Relaxed structures: Zn2STe

In Zn2STe, every Zn atom was replaced by Mg or Cd. Each began in the structure of Zn2STe, and the atoms and the lattice relaxed within its symmetry.

Zn2STe (R3m), relaxed in PBE+D3 (GPAW):
{"group": "R3m", "cell": {"a": 4.061, "c": 19.928}, "sites": [["S", "3a", 0, 0, 0.1257], ["Te", "3a", 0, 0, 0.6235], ["Zn", "3a", 0, 0, 0.0092], ["Zn", "3a", 0, 0, 0.4916]]}

Zn2STe (R3m), relaxed in RPBE (SIESTA):
{"group": "R3m", "cell": {"a": 4.21, "c": 20.642}, "sites": [["S", "3a", 0, 0, 0.8745], ["Te", "3a", 0, 0, 0.3763], ["Zn", "3a", 0, 0, 0.509], ["Zn", "3a", 0, 0, 0.9903]]}

Mg2STe (R3m), relaxed in PBE (VASP):
{"group": "R3m", "cell": {"a": 4.297, "c": 21.258}, "sites": [["Mg", "3a", 0, 0, 0.5093], ["Mg", "3a", 0, 0, 0.9896], ["S", "3a", 0, 0, 0.8738], ["Te", "3a", 0, 0, 0.3773]]}

Mg2STe (R3m), relaxed in PBE+D3 (GPAW):
{"group": "R3m", "cell": {"a": 4.249, "c": 21.017}, "sites": [["Mg", "3a", 0, 0, 0.5094], ["Mg", "3a", 0, 0, 0.9895], ["S", "3a", 0, 0, 0.8735], ["Te", "3a", 0, 0, 0.3776]]}

Mg2STe (R3m), relaxed in RPBE (SIESTA):
{"group": "R3m", "cell": {"a": 4.377, "c": 21.582}, "sites": [["Mg", "3a", 0, 0, 0.5091], ["Mg", "3a", 0, 0, 0.99], ["S", "3a", 0, 0, 0.874], ["Te", "3a", 0, 0, 0.3769]]}

Cd2STe (R3m), relaxed in PBE (VASP):
{"group": "R3m", "cell": {"a": 4.434, "c": 21.817}, "sites": [["Cd", "3a", 0, 0, 0.5078], ["Cd", "3a", 0, 0, 0.9913], ["S", "3a", 0, 0, 0.874], ["Te", "3a", 0, 0, 0.3769]]}

Cd2STe (R3m), relaxed in PBE+D3 (GPAW):
{"group": "R3m", "cell": {"a": 4.361, "c": 21.472}, "sites": [["Cd", "3a", 0, 0, 0.0089], ["Cd", "3a", 0, 0, 0.4919], ["S", "3a", 0, 0, 0.1264], ["Te", "3a", 0, 0, 0.6228]]}

Cd2STe (R3m), relaxed in RPBE (SIESTA):
{"group": "R3m", "cell": {"a": 4.5, "c": 22.184}, "sites": [["Cd", "3a", 0, 0, 0.0089], ["Cd", "3a", 0, 0, 0.4921], ["S", "3a", 0, 0, 0.1258], ["Te", "3a", 0, 0, 0.6232]]}
